Relaxed structures: GaN

One point defect at a time was put into GaN: N vacancy; N interstitial; O interstitial. The perfect cell has 32 atoms. Its lattice was held, and the atoms relaxed.

A neutral N vacancy in GaN (Fm-3m), 32-atom cell, relaxed in PBE (VASP):
{"group": "Im-3m", "cell": {"a": 8.547}, "sites": [["Ga", "8c", 0.25, 0.25, 0.25], ["Ga", "12d", 0, 0.25, 0.5], ["Ga", "12e", 0, 0, 0.2531], ["N", "6b", 0, 0, 0.5], ["N", "24h", 0, 0.2486, 0.2486]]}

A neutral N interstitial in GaN (Fm-3m), 32-atom cell, spin-polarized, relaxed in PBE (VASP):
{"group": "R-3m", "cell": {"a": 12.087, "c": 7.402}, "sites": [["Ga", "3b", 0, 0, 0.5], ["Ga", "9d", 0, 0.5, 0.5], ["Ga", "18g", 0, 0.25, 0.5], ["Ga", "18h", 0.0883, 0.1767, 0.1778], ["N", "6c", 0, 0, 0.0888], ["N", "9e", 0, 0.5, 0], ["N", "18f", 0, 0.2476, 0], ["N", "18h", 0.087, 0.1739, 0.6554]]}

A neutral O interstitial in GaN (Fm-3m), 32-atom cell, relaxed in PBE (VASP):
{"group": "R3m", "cell": {"a": 12.087, "c": 7.402}, "sites": [["Ga", "3a", 0, 0, 0.5022], ["Ga", "9b", 0.0008, 0.5004, 0.4992], ["Ga", "9b", 0.0893, 0.1787, 0.1803], ["Ga", "9b", 0.1763, 0.0882, 0.8262], ["Ga", "18c", 0.0847, 0.4175, 0.1659], ["N", "3a", 0, 0, 0.9032], ["N", "9b", 0.088, 0.1761, 0.6507], ["N", "9b", 0.1686, 0.3371, 0.3342], ["N", "9b", 0.171, 0.0855, 0.3383], ["N", "18c", 0.0017, 0.2475, 0.0034], ["O", "3a", 0, 0, 0.0915]]}
